Mg8Ag6AlSn (I4/mmm)

This crystal was modelled from Mg4Ag3Ga (P4/mmm) by replacing 50% of the Ga by Al in an ordered pattern, then replacing Ga by Sn.

Method
Our DFT code relaxed the cell in r2SCAN, with our DFT code's soft PAW datasets, plane waves to 500 eV, Gaussian smearing of 0.1 eV. A copy was also relaxed with the hybrid HSE06 (our DFT code), PBEsol (our DFT code) and the machine-learned potential PET-OMAD-S.

Computing times, on virtual CPUs of a shared AMD EPYC server
Method | k-points | One run
r2SCAN (our DFT code) | 7×7×7 | 71 s on 2 CPUs
r2SCAN (VASP) | 7×7×7 | not given
PBEsol (our DFT code) | 7×7×7 | 89 s on 1 CPU
r2SCAN+SOC (our DFT code) | 7×7×7 | 86 s on 4 CPUs
TM (VASP) | 7×7×7 | not given
HISS (our DFT code) | 7×7×7 | 76 s on 16 CPUs
HSE06 (our DFT code) | 7×7×7 | 90 s on 16 CPUs
PET-OMAD-S | n/a | under 1 s on 1 CPU
One run is the wall time to compute the 16-atom cell from scratch, at fixed geometry with those k-points, plus any analysis of its bands, orbitals and charges, which differs between methods.

HSE06 tends to make a metal's bands too wide and its moments too large, so a GGA is often nearer to measurement. The density of states is a broadened average over interpolated bands, and can be 20% or more from the value at the Fermi level itself. The k-mesh alone can make changes of about 3% in the density of states, so its trend here is hardly resolved.

Structure
The crystal is tetragonal (I4/mmm). Its primitive cell in POSCAR format:
Mg8Ag6AlSn
1.0
-3.3285 3.3285 0
-3.3285 -3.3285 0
3.3285 0 13.5876
Mg Al Sn Ag
8 1 1 6
Direct
0.06 0.06 0.12
0.56 0.56 0.12
0.44 0.44 0.88
0.94 0.94 0.88
0.1793 0.1793 0.3587
0.6793 0.6793 0.3587
0.3207 0.3207 0.6413
0.8207 0.8207 0.6413
0.25 0.75 0.5
0.75 0.25 0.5
0.0004 0.5004 0.0007
0.4996 0.9996 0.9993
0.1209 0.6209 0.2417
0.6185 0.1185 0.237
0.3791 0.8791 0.7583
0.8815 0.3815 0.763

Stability
At 0 K, PET-OMAD-S finds no imaginary vibration in a supercell of 64 atoms.

Properties
Property | r2SCAN | HSE06 | PBEsol | PET-OMAD-S
Formation energy (eV/atom) | −0.151 | −0.172 | −0.193 | −0.195
Volume per atom (Å³) | 18.82 | 19.22 | 18.58 | 18.53
Bulk modulus (GPa) | n/a | n/a | n/a | 61
Density of states within 0.4 eV of E_F (states/eV per atom) | 0.29 | 0.27 | 0.31 | n/a

It has no band gap in r2SCAN. It has none in HISS or HSE06 either.